Relaxed structures: Y5Ni2Te

One point defect at a time was put into Y5Ni2Te: Ni vacancy; Te interstitial; O interstitial. The perfect cell has 32 atoms. Its lattice was held, and the atoms relaxed.

Y5Ni2Te (Fmmm), relaxed in r2SCAN:
{"group": "Fmmm", "cell": {"a": 10.9, "b": 10.9, "c": 13.216}, "sites": [["Ni", "8g", 0.1348, 0, 0], ["Ni", "8h", 0, 0.1345, 0.5], ["Te", "8f", 0.25, 0.25, 0.25], ["Y", "8e", 0.25, 0.25, 0], ["Y", "16m", 0, 0.1542, 0.1352], ["Y", "16n", 0.1542, 0, 0.3647]]}

A neutral Ni vacancy in Y5Ni2Te (Fmmm), 32-atom cell, relaxed in r2SCAN:
{"group": "Amm2", "cell": {"a": 10.9, "b": 13.216, "c": 10.9}, "sites": [["Ni", "2a", 0, 0, 0.1154], ["Ni", "2a", 0, 0, 0.3852], ["Ni", "2b", 0.5, 0, 0.8944], ["Ni", "4c", 0.1408, 0, 0.7476], ["Ni", "4c", 0.3678, 0, 0.2536], ["Te", "8f", 0.2507, 0.2487, 0.4998], ["Y", "4c", 0.2412, 0, 0.4936], ["Y", "4c", 0.2535, 0, 0.0008], ["Y", "4d", 0, 0.134, 0.906], ["Y", "4d", 0, 0.1355, 0.5985], ["Y", "4e", 0.5, 0.138, 0.3975], ["Y", "4e", 0.5, 0.1388, 0.0959], ["Y", "8f", 0.1539, 0.1359, 0.2477], ["Y", "8f", 0.3448, 0.1356, 0.7526]]}

A neutral Ni vacancy in Y5Ni2Te (Fmmm), 32-atom cell, relaxed in PBEsol (doubtful: it relaxed to a cell whose proportions differ from the given one's by over 8%):
{"group": "Amm2", "cell": {"a": 10.706, "b": 13.15, "c": 10.706}, "sites": [["Ni", "2a", 0, 0, 0.1181], ["Ni", "2a", 0, 0, 0.3826], ["Ni", "2b", 0.5, 0, 0.8919], ["Ni", "4c", 0.1367, 0, 0.748], ["Ni", "4c", 0.3701, 0, 0.254], ["Te", "8f", 0.2502, 0.2491, 0.4996], ["Y", "4c", 0.2427, 0, 0.4942], ["Y", "4c", 0.2534, 0, 0.9996], ["Y", "4d", 0, 0.1351, 0.907], ["Y", "4d", 0, 0.1365, 0.5967], ["Y", "4e", 0.5, 0.1392, 0.0965], ["Y", "4e", 0.5, 0.1396, 0.4014], ["Y", "8f", 0.1555, 0.1368, 0.2477], ["Y", "8f", 0.3444, 0.1362, 0.7515]]}

A neutral Te interstitial in Y5Ni2Te (Fmmm), 32-atom cell, relaxed in r2SCAN:
33
Lattice="3.8539 3.8539 -6.608 3.8539 3.8539 6.608 7.7077 -7.7077 0" pbc="T T T"
Y 10.231 -1.445 -4.878
Y 5.084 1.208 -4.745
Te 7.831 0.016 -3.176
Te 3.887 3.82 -3.201
Ni 10.242 -0.694 -2.357
Y 5.062 -1.134 -1.761
Y 8.737 -2.933 -1.727
Y 12.888 -1.229 -1.741
Y 2.686 1.167 -1.748
Y 6.589 2.714 -1.729
Y 10.365 1.64 -1.542
Ni 6.602 -2.834 0.026
Y 0.098 -0.028 0.021
Y 7.607 0.01 -0.013
Ni 12.633 1.035 0.026
Ni 8.729 -5.025 0.071
Y 3.96 -3.643 0.127
Ni 2.904 -0.989 0.066
Ni 4.893 1.032 0.076
Y 3.908 3.661 0.072
Ni 6.724 4.871 0.082
Te 10.433 -1.114 0.194
Ni 8.73 2.904 0.153
Y 8.591 -2.945 1.944
Y 12.955 -1.269 1.879
Y 5.104 -1.128 1.894
Y 2.681 1.159 1.869
Y 10.377 1.401 1.939
Y 6.578 2.676 1.854
Te 11.53 -3.834 3.297
Te 7.786 0.015 3.287
Y 10.264 -1.323 4.865
Y 5.086 1.22 4.875

A neutral Te interstitial in Y5Ni2Te (Fmmm), 32-atom cell, relaxed in PBEsol (doubtful: it relaxed to a cell whose proportions differ from the given one's by over 8%):
33
Lattice="3.7851 3.7851 -6.5752 3.7851 3.7851 6.5752 7.5701 -7.5701 0" pbc="T T T"
Y 10.055 -1.41 -4.856
Y 5.012 1.197 -4.701
Te 7.677 0.022 -3.161
Te 3.819 3.756 -3.184
Ni 10.059 -0.689 -2.348
Y 8.594 -2.88 -1.753
Y 4.977 -1.133 -1.769
Y 2.622 1.146 -1.756
Y 12.671 -1.218 -1.749
Y 6.458 2.66 -1.738
Y 10.171 1.638 -1.545
Ni 6.504 -2.808 0.043
Y 0.092 -0.041 0.032
Y 7.474 -0.001 -0.024
Ni 12.372 0.982 0.034
Ni 8.552 -4.921 0.074
Y 3.883 -3.582 0.137
Ni 2.873 -0.958 0.076
Ni 4.784 0.989 0.079
Ni 8.538 2.886 0.145
Y 3.822 3.608 0.065
Ni 6.631 4.766 0.078
Te 10.262 -1.084 0.186
Y 12.719 -1.258 1.882
Y 5.029 -1.129 1.91
Y 2.626 1.142 1.875
Y 10.181 1.374 1.931
Y 6.442 2.62 1.854
Y 8.479 -2.851 1.975
Te 11.341 -3.771 3.28
Te 7.653 0.037 3.261
Y 10.066 -1.311 4.838
Y 5.019 1.221 4.831

A neutral O interstitial in Y5Ni2Te (Fmmm), 32-atom cell, relaxed in r2SCAN:
33
Lattice="3.8539 3.8539 -6.608 3.8539 3.8539 6.608 7.7077 -7.7077 0" pbc="T T T"
Y 10.477 -1.085 -4.878
Y 5.082 1.228 -4.799
Te 11.548 -3.835 -3.311
Te 7.726 -0.013 -3.311
Y 4.979 -1.242 -1.79
Y 12.723 -1.23 -1.786
Y 2.612 1.125 -1.79
Y 10.331 1.161 -1.786
Y 6.56 2.706 -1.826
Y 9.022 -2.54 -1.718
Ni 10.6 -0.962 -0.086
Ni 8.808 -4.853 -0.045
Ni 6.709 -2.753 -0.045
Ni 2.78 -1.074 0.016
Y 7.578 0.037 -0.048
Y 15.3 -0.016 0.013
Ni 4.865 1.011 -0.028
Ni 12.553 0.991 0.024
Ni 8.739 2.824 0.006
Y 3.891 3.725 -0.048
Y 11.545 3.739 0.013
Ni 6.678 4.885 0.006
Y 9.044 -2.517 1.825
Y 5.004 -1.242 1.754
Y 2.612 1.15 1.754
Y 6.576 2.722 1.761
Y 12.684 -1.245 1.872
Y 10.317 1.122 1.872
O 10.589 -0.973 2.569
Te 7.555 0.025 3.327
Te 3.879 3.701 3.327
Y 10.436 -1.125 4.806
Y 5.06 1.207 4.838

A neutral O interstitial in Y5Ni2Te (Fmmm), 32-atom cell, relaxed in PBEsol (doubtful: it relaxed to a cell whose proportions differ from the given one's by over 8%):
33
Lattice="3.7851 3.7851 -6.5752 3.7851 3.7851 6.5752 7.5701 -7.5701 0" pbc="T T T"
Y 10.264 -1.092 -4.819
Y 4.987 1.202 -4.775
Te 11.337 -3.787 -3.299
Te 7.568 -0.018 -3.299
Y 4.91 -1.219 -1.787
Y 12.516 -1.212 -1.808
Y 2.566 1.125 -1.787
Y 10.143 1.161 -1.808
Y 6.419 2.634 -1.835
Y 8.851 -2.504 -1.729
Ni 10.419 -0.936 -0.124
Ni 8.627 -4.747 -0.024
Ni 6.608 -2.728 -0.024
Ni 2.751 -1.034 0.016
Y 7.473 0.035 -0.049
Y 15.041 -0.023 0.015
Ni 4.767 0.982 -0.021
Ni 12.323 0.968 0.014
Ni 8.555 2.786 -0.003
Y 3.821 3.688 -0.049
Y 11.332 3.686 0.015
Ni 6.571 4.77 -0.003
Y 8.891 -2.464 1.822
Y 4.935 -1.22 1.757
Y 2.565 1.15 1.757
Y 6.434 2.649 1.768
Y 12.471 -1.229 1.863
Y 10.127 1.116 1.863
O 10.417 -0.938 2.596
Te 7.432 0.029 3.317
Te 3.814 3.647 3.317
Y 10.226 -1.129 4.795
Y 4.972 1.187 4.8
